Relaxed structures: Ag2CdSnS3Se

The amount of Cl in Ag2CdSnS3Se was varied, by putting it in place of one S atom (site 1 of 2) in cells of 32 and 16 atoms. In each cell the atoms and the lattice relaxed.

Ag2CdSnS3Se (Cm), relaxed in SG4 (VASP):
{"group": "Cm", "cell": {"a": 8.21, "b": 8.085, "c": 7.18, "beta": 124.57}, "sites": [["Ag", "4b", 0.4964, 0.2693, 0.9981], ["Cd", "2a", 0.0103, 0.5, 0.5183], ["S", "2a", 0.1333, 0, 0.2754], ["S", "4b", 0.1307, 0.2399, 0.7622], ["Se", "2a", 0.1348, 0.5, 0.25], ["Sn", "2a", 0.011, 0, 0.5136]]}

Cl substituting for S (site 1 of 2) in Ag2CdSnS3Se (Cm), 8.33% Cl, relaxed in r2SCAN (our DFT code):
32
Lattice="-8.3131 0 0.0638 4.1705 8.1136 -6.1203 4.1705 -8.1136 -6.1203" pbc="T T T"
Cl 0.387 0 -10.727
Se 4.408 0 -10.606
Sn 2.074 -4.023 -9.078
Sn 2.074 4.023 -9.078
Cd 2.356 0 -9.001
Cd -2.132 -4.001 -8.949
Sn -1.877 0 -8.89
Cd -2.132 4.001 -8.949
S 2.037 -5.987 -7.632
S 2.023 -2.099 -7.583
S 2.023 2.099 -7.583
S 2.037 5.987 -7.632
S -2.192 -1.99 -7.407
S -2.192 1.99 -7.407
Ag 4.234 -5.996 -6.456
Ag 4.234 5.996 -6.456
Ag -0.056 -2.182 -6.092
Ag -0.056 2.182 -6.092
Ag 0.061 -5.949 -6.004
Ag 4.038 -2.011 -6.023
Ag 4.038 2.011 -6.023
Ag 0.061 5.949 -6.004
Se 0.087 0 -4.509
Se -4.163 -4.195 -4.448
S -4.233 0 -4.402
Se -4.163 4.195 -4.448
S -0.108 -4.047 -4.342
S -0.108 4.047 -4.342
Cd -2.095 0 -2.979
Sn -6.173 0 -2.943
S -6.093 -1.942 -1.484
S -6.093 1.942 -1.484

Cl substituting for S (site 1 of 2) in Ag2CdSnS3Se (Cm), 8.33% Cl, relaxed in PBEsol (our DFT code):
32
Lattice="-8.2884 0 0.0462 4.1464 8.0814 -5.9628 4.1464 -8.0814 -5.9628" pbc="T T T"
Cl 0.273 0 -10.42
Se 4.266 0 -10.374
Cd -2.125 -3.999 -8.75
Sn 2.073 -4.013 -8.848
Cd -2.125 3.999 -8.75
Sn 2.073 4.013 -8.848
Sn -1.962 0 -8.716
Cd 2.273 0 -8.724
S 2.02 -5.987 -7.394
S 2.02 5.987 -7.394
S 2.016 -2.092 -7.33
S 2.016 2.092 -7.33
S -2.173 -1.997 -7.223
S -2.173 1.997 -7.223
Ag 4.203 -5.98 -6.298
Ag 4.203 5.98 -6.298
Ag -0.068 -2.154 -5.954
Ag -0.068 2.154 -5.954
Ag 0.044 -5.924 -5.862
Ag 4.051 -1.988 -5.887
Ag 4.051 1.988 -5.887
Ag 0.044 5.924 -5.862
Se -4.145 -4.161 -4.387
Se 0.064 0 -4.431
Se -4.145 4.161 -4.387
S -0.077 -4.019 -4.28
S -4.199 0 -4.339
S -0.077 4.019 -4.28
Sn -6.157 0 -2.884
Cd -2.093 0 -2.902
S -6.084 -1.95 -1.417
S -6.084 1.95 -1.417

Cl substituting for S (site 1 of 2) in Ag2CdSnS3Se (Cm), 8.33% Cl, relaxed in SG4 (VASP):
32
Lattice="-8.2752 0 0.0507 4.143 8.0656 -5.9784 4.143 -8.0656 -5.9784" pbc="T T T"
Cl 0.288 0 -10.453
Se 4.306 0 -10.393
Sn 2.064 -4.001 -8.87
Sn 2.064 4.001 -8.87
Cd -2.117 -3.987 -8.755
Cd 2.292 0 -8.761
Cd -2.117 3.987 -8.755
Sn -1.922 0 -8.716
S 1.998 -5.968 -7.419
S 2.02 -2.09 -7.353
S 2.02 2.09 -7.353
S 1.998 5.968 -7.419
S -2.198 -1.986 -7.226
S -2.198 1.986 -7.226
Ag 4.204 -5.96 -6.389
Ag 4.204 5.96 -6.389
Ag -0.073 -2.147 -5.997
Ag -0.073 2.147 -5.997
Ag 4.025 -2.016 -5.862
Ag 4.025 2.016 -5.862
Ag 0.058 -5.887 -5.832
Ag 0.058 5.887 -5.832
Se -4.143 -4.201 -4.395
Se 0.079 0 -4.445
Se -4.143 4.201 -4.395
S -0.086 -3.978 -4.273
S -4.196 0 -4.349
S -0.086 3.978 -4.273
Sn -6.139 0 -2.888
Cd -2.08 0 -2.917
S -6.041 -1.938 -1.416
S -6.041 1.938 -1.416

Cl substituting for S (site 1 of 2) in Ag2CdSnS3Se (Cm), 8.33% Cl, relaxed in r2SCAN+rVV10 (our DFT code):
32
Lattice="-8.2379 0 0.0716 4.1386 8.0438 -6.108 4.1386 -8.0438 -6.108" pbc="T T T"
Cl 0.454 0 -10.741
Se 4.483 0 -10.584
Sn 2.042 -3.985 -9.064
Sn 2.042 3.985 -9.064
Cd 2.415 0 -9.018
Cd -2.105 -3.953 -8.899
Cd -2.105 3.953 -8.899
Sn -1.768 0 -8.814
S 1.991 -5.942 -7.619
S 2.003 -2.061 -7.581
S 2.003 2.061 -7.581
S 1.991 5.942 -7.619
S -2.212 -1.969 -7.349
S -2.212 1.969 -7.349
Ag 4.19 -5.992 -6.504
Ag 4.19 5.992 -6.504
Ag -0.055 -2.169 -6.1
Ag -0.055 2.169 -6.1
Ag 3.95 -2.04 -5.966
Ag 3.95 2.04 -5.966
Ag 0.073 -5.876 -5.941
Ag 0.073 5.876 -5.941
Se 0.099 0 -4.511
Se -4.153 -4.225 -4.445
S -4.184 0 -4.409
Se -4.153 4.225 -4.445
S -0.103 -3.982 -4.319
S -0.103 3.982 -4.319
Cd -2.062 0 -2.987
Sn -6.1 0 -2.93
S -6.005 -1.928 -1.463
S -6.005 1.928 -1.463

Cl substituting for S (site 1 of 2) in Ag2CdSnS3Se (Cm), 8.33% Cl, relaxed in HSE06 (our DFT code):
32
Lattice="-8.3472 0 0.0549 4.1809 8.1515 -6.1403 4.1809 -8.1515 -6.1403" pbc="T T T"
Cl 0.326 0 -10.684
Se 4.314 0 -10.648
Sn 2.093 -4.041 -9.105
Sn 2.093 4.041 -9.105
Cd -2.157 -4.025 -9.009
Sn -1.978 0 -8.984
Cd 2.305 0 -8.993
Cd -2.157 4.025 -9.009
S 2.06 -6.005 -7.671
S 2.06 6.005 -7.671
S 2.052 -2.132 -7.607
S 2.052 2.132 -7.607
S -2.171 -1.992 -7.494
S -2.171 1.992 -7.494
Ag 4.253 -5.993 -6.424
Ag 4.253 5.993 -6.424
Ag 0.041 -6.003 -6.059
Ag -0.055 -2.166 -6.108
Ag 4.112 -2.006 -6.054
Ag 4.112 2.006 -6.054
Ag -0.055 2.166 -6.108
Ag 0.041 6.003 -6.059
Se 0.074 0 -4.502
Se -4.155 -4.181 -4.441
S -0.12 -4.078 -4.366
S -4.266 0 -4.399
S -0.12 4.078 -4.366
Se -4.155 4.181 -4.441
Sn -6.214 0 -2.965
Cd -2.122 0 -2.976
S -6.149 -1.945 -1.527
S -6.149 1.945 -1.527

Cl substituting for S (site 1 of 2) in Ag2CdSnS3Se (Cm), 16.7% Cl, relaxed in r2SCAN (our DFT code):
16
Lattice="-4.2438 0 6.1667 4.1831 0 6.0784 0 8.0897 0" pbc="T T T"
Cl 0.327 0 1.472
Se -0.068 4.045 1.66
Sn 2.033 4.045 3.118
Sn -1.964 0 3.237
Cd -2.241 4.045 3.269
S 1.959 2.101 4.604
S 1.959 5.989 4.604
S -2.12 1.994 4.739
S -2.12 6.095 4.739
Ag -0.074 2.161 6.204
Ag -0.074 5.929 6.204
Se 0.125 0 7.738
S -0.203 4.045 7.924
Cd -1.928 0 9.34
Ag -0.105 2.218 11.991
Ag -0.105 5.871 11.991

Cl substituting for S (site 1 of 2) in Ag2CdSnS3Se (Cm), 16.7% Cl, relaxed in PBEsol (our DFT code):
16
Lattice="-4.2131 0 5.9783 4.2 0 5.9251 0 8.076 0" pbc="T T T"
Cl 0.246 0 1.478
Se -0.024 4.038 1.565
Sn 2.077 4.038 3.045
Sn -2.027 0 3.104
Cd -2.191 4.038 3.142
S -2.07 2.004 4.612
S 1.994 2.092 4.557
S 1.994 5.984 4.557
S -2.07 6.072 4.612
Ag -0.043 2.153 6.023
Ag -0.043 5.923 6.023
Se 0.047 0 7.486
S -0.115 4.038 7.657
Cd -1.95 0 9.125
Ag -0.029 2.194 11.622
Ag -0.029 5.882 11.622

Cl substituting for S (site 1 of 2) in Ag2CdSnS3Se (Cm), 16.7% Cl, relaxed in SG4 (VASP):
16
Lattice="-4.2102 0 5.987 4.2187 0 5.9485 0 8.0599 0" pbc="T T T"
Cl 0.244 0 1.515
Se -0.021 4.03 1.58
Sn -2.024 0 3.091
Sn 2.076 4.03 3.061
Cd -2.196 4.03 3.164
S -2.046 1.984 4.622
S 2 2.099 4.579
S 2 5.961 4.579
S -2.046 6.076 4.622
Ag -0.036 2.161 6.053
Ag -0.036 5.899 6.053
Se 0.059 0 7.51
S -0.109 4.03 7.701
Cd -1.939 0 9.153
Ag 0 2.261 11.593
Ag 0 5.799 11.593

Cl substituting for S (site 1 of 2) in Ag2CdSnS3Se (Cm), 16.7% Cl, relaxed in r2SCAN+rVV10 (our DFT code):
16
Lattice="-4.1819 0 6.2093 4.0944 0 6.1013 0 7.9935 0" pbc="T T T"
Cl 0.355 0 1.405
Se -0.142 3.997 1.635
Sn 1.945 3.997 3.098
Cd -2.205 3.997 3.338
Sn -1.8 0 3.351
S 1.848 2.045 4.555
S 1.848 5.949 4.555
S -2.114 1.981 4.834
S -2.114 6.013 4.834
Ag -0.073 2.143 6.278
Ag -0.073 5.85 6.278
Se 0.273 0 7.79
S -0.213 3.997 7.988
Cd -1.827 0 9.31
Ag -0.218 2.167 12.046
Ag -0.218 5.827 12.046
